Relaxed structures: Sn3Ge5Se5Te3

In Sn3Ge5Se5Te3, one Se atom in 10 (site 1 of 4) was replaced by P or As. All runs used one cell of 32 atoms, in which the atoms and the lattice relaxed.

Sn3Ge5Se5Te3 (Cm), relaxed in r2SCAN+rVV10:
{"group": "Cm", "cell": {"a": 9.322, "b": 8.082, "c": 12.314, "beta": 112.13}, "sites": [["Ge", "2a", 0.3757, 0.5, 0.6216], ["Ge", "2a", 0.4871, 0.5, 0.1388], ["Ge", "2a", 0.4893, 0, 0.1388], ["Ge", "4b", 0.3867, 0.2467, 0.3854], ["Se", "2a", 0.044, 0, 0.3573], ["Se", "2a", 0.0492, 0, 0.84], ["Se", "2a", 0.0501, 0.5, 0.357], ["Se", "4b", 0.1994, 0.2638, 0.6378], ["Sn", "2a", 0.3671, 0, 0.5967], ["Sn", "4b", 0.2699, 0.2419, 0.8759], ["Te", "2a", 0.0389, 0.5, 0.8514], ["Te", "4b", 0.1932, 0.248, 0.1501]]}

Sn3Ge5Se5Te3 (Cm), relaxed in rVV10:
{"group": "Cm", "cell": {"a": 9.303, "b": 8.355, "c": 12.592, "beta": 111.55}, "sites": [["Ge", "2a", 0.0063, 0.5, 0.858], ["Ge", "2a", 0.0097, 0, 0.8608], ["Ge", "2a", 0.1265, 0, 0.3752], ["Ge", "4b", 0.1114, 0.2523, 0.6174], ["Se", "2a", 0.4399, 0, 0.6399], ["Se", "2a", 0.4481, 0.5, 0.6423], ["Se", "2a", 0.4608, 0.5, 0.1561], ["Se", "4b", 0.31, 0.2384, 0.3647], ["Sn", "2a", 0.131, 0.5, 0.3989], ["Sn", "4b", 0.2347, 0.2593, 0.1268], ["Te", "2a", 0.4638, 0, 0.1448], ["Te", "4b", 0.3008, 0.2521, 0.8532]]}

As substituting for Se (site 1 of 4) in Sn3Ge5Se5Te3 (Cm), 1 in 10, relaxed in r2SCAN+rVV10:
32
Lattice="0.0138 8.0059 -0.0127 -9.4294 -0.0156 -0.0807 0.0957 -4.0207 11.2872" pbc="T T T"
Ge -5.466 -0.001 1.532
Ge -0.667 0.019 1.506
Ge -5.466 3.985 1.498
Ge -0.643 3.972 1.505
Te -3.58 2.003 1.631
Te -8.236 5.997 1.623
Te -3.59 5.98 1.619
Te -8.261 1.961 1.69
Se -5.778 -0.092 4.035
Se -1.245 -0.005 3.988
Se -5.856 4.043 3.996
Se -1.17 3.997 3.978
Ge -2.817 2.038 4.307
Ge -7.468 6.012 4.323
Ge -2.838 5.959 4.337
Ge -7.219 1.913 4.881
Sn -8.808 -0.038 6.578
Sn -4.076 4.011 6.605
Ge -4.095 -0.046 6.896
Ge -8.778 3.935 6.884
As -5.737 1.897 7.028
Se -1.062 -2.138 7.114
Se -5.815 -1.914 7.164
Se -1.089 2.094 7.172
Se -3.458 -0.007 9.406
Se -8.208 3.976 9.382
Te -8.324 -0.007 9.487
Te -3.578 4.009 9.524
Sn -6.288 2.058 9.716
Sn -1.556 -1.933 9.84
Sn -6.358 -2.094 9.943
Sn -1.586 1.927 9.911

As substituting for Se (site 1 of 4) in Sn3Ge5Se5Te3 (Cm), 1 in 10, relaxed in rVV10:
32
Lattice="0.009 8.2748 -0.0063 -9.3982 -0.0107 -0.1035 0.1218 -4.1463 11.6554" pbc="T T T"
Ge -5.386 4.112 1.534
Ge -5.377 -0.003 1.597
Ge -0.619 0.008 1.574
Te -3.452 2.072 1.646
Ge -0.598 4.105 1.616
Te -8.113 6.202 1.635
Te -3.475 6.172 1.648
Te -8.134 2.024 1.682
Se -1.148 -0.01 4.125
Se -5.741 4.166 4.105
Se -5.654 -0.081 4.165
Se -1.064 4.123 4.158
Ge -2.762 2.086 4.411
Ge -7.399 6.207 4.417
Ge -2.775 6.162 4.448
Ge -7.176 1.996 4.874
Sn -8.766 -0.011 6.842
Sn -4.069 4.156 6.903
Ge -8.779 4.102 7.14
Ge -4.111 -0.026 7.168
As -5.794 1.976 7.212
Se -1.129 -2.174 7.329
Se -5.869 -1.973 7.364
Se -1.16 2.172 7.39
Se -8.283 4.127 9.726
Te -8.362 0.014 9.838
Se -3.558 0.005 9.768
Te -3.645 4.157 9.903
Sn -6.3 2.15 9.979
Sn -1.588 -1.982 10.116
Sn -6.372 -2.15 10.224
Sn -1.62 2 10.194
